Relaxed structures: NbIr3

In NbIr3, a fraction x of the Nb atoms was replaced by V. Every composition used one cell of 8 atoms with 2 of these sites, and the atoms and the lattice relaxed.

NbVIr6 (Fm-3m), relaxed in PBE (Quantum ESPRESSO):
{"group": "Fm-3m", "cell": {"a": 7.756}, "sites": [["Ir", "24d", 0, 0.25, 0.25], ["Nb", "4b", 0, 0, 0.5], ["V", "4a", 0, 0, 0]]}

VIr3 (Pm-3m), relaxed in PBE (Quantum ESPRESSO):
{"group": "Pm-3m", "cell": {"a": 3.832}, "sites": [["Ir", "3c", 0, 0.5, 0.5], ["V", "1a", 0, 0, 0]]}
